Relaxed structures: MgCdHgS3

One point defect at a time was put into MgCdHgS3: S vacancy (next to 3 Cd and 1 Hg); S vacancy (next to 1 Cd and 3 Mg); H interstitial. The perfect cell has 24 atoms. Its lattice was held, and the atoms relaxed.

A neutral S vacancy (next to 3 Cd and 1 Hg) in MgCdHgS3 (P3m1), 24-atom cell, relaxed in PBEsol (VASP):
{"group": "P3m1", "cell": {"a": 8.211, "c": 9.977}, "sites": [["Cd", "1b", "1/3", "2/3", 0.3186], ["Cd", "3d", 0.3492, 0.1746, 0.3403], ["Hg", "1a", 0, 0, 0.5343], ["Hg", "3d", 0.0201, 0.51, 0.702], ["Mg", "1c", "2/3", "1/3", 0.0109], ["Mg", "3d", 0.1636, 0.3271, 0.9945], ["S", "1b", "1/3", "2/3", 0.0634], ["S", "1c", "2/3", "1/3", 0.7665], ["S", "3d", 0.009, 0.5045, 0.4274], ["S", "3d", 0.1484, 0.2969, 0.7465], ["S", "3d", 0.3285, 0.1642, 0.0864]]}

A neutral S vacancy (next to 1 Cd and 3 Mg) in MgCdHgS3 (P3m1), 24-atom cell, relaxed in PBEsol (VASP):
{"group": "P3m1", "cell": {"a": 8.211, "c": 9.977}, "sites": [["Cd", "1a", 0, 0, 0.2503], ["Cd", "3d", 0.004, 0.502, 0.3415], ["Hg", "1c", "2/3", "1/3", 0.6861], ["Hg", "3d", 0.1647, 0.3295, 0.6587], ["Mg", "1b", "1/3", "2/3", 0.998], ["Mg", "3d", 0.3385, 0.1693, 0.0137], ["S", "1b", "1/3", "2/3", 0.7507], ["S", "1c", "2/3", "1/3", 0.4275], ["S", "3d", 0.0034, 0.5017, 0.0821], ["S", "3d", 0.1563, 0.3126, 0.4059], ["S", "3d", 0.3253, 0.1627, 0.7689]]}

A neutral H interstitial in MgCdHgS3 (P3m1), 24-atom cell, relaxed in PBEsol (VASP):
25
Lattice="8.2112 0 0 -4.1056 7.1111 0 0 0 9.9769" pbc="T T T"
Mg -2.027 3.533 0.047
Mg 2.098 3.557 0.006
Mg -4.075 7.085 0.038
S 0.049 2.35 0.685
S 4.135 2.331 0.672
S -2.008 5.907 0.686
S 2.08 5.914 0.765
Cd 0.079 2.303 3.22
Cd 4.098 2.262 3.192
Cd -1.993 5.94 3.21
Cd 2.001 5.935 3.286
S 4.122 4.697 3.939
S 6.195 1.189 4.106
S -0.002 4.676 4.097
S 2.08 1.141 4.156
Hg 4.601 4.334 6.289
Hg 6.139 1.074 6.638
Hg 0.154 4.834 6.613
Hg 1.861 1.377 6.804
S 4.029 0.04 7.519
S -1.776 3.422 7.586
S 2.278 3.827 7.558
S 3.932 6.725 7.579
H 2.954 5.658 7.812
Mg 0.051 7.073 9.943
